Relaxed structures: RbB3C5

In RbB3C5, every B atom was replaced by Al, P, Ga or In. Each began in the structure of RbB3C5, and the atoms and the lattice relaxed within its symmetry.

RbP3C5 (Amm2), held on the lattice of RbB3C5, relaxed in PBEsol (VASP):
{"group": "Amm2", "cell": {"a": 5.713, "b": 4.91, "c": 9.535}, "sites": [["C", "2a", 0, 0, 0.1491], ["C", "2a", 0, 0, 0.6435], ["C", "2a", 0, 0, 0.7785], ["C", "4d", 0, 0.2482, 0.5862], ["P", "2a", 0, 0, 0.3154], ["P", "4d", 0, 0.1905, 0.9219], ["Rb", "2b", 0.5, 0, 0.0972]]}
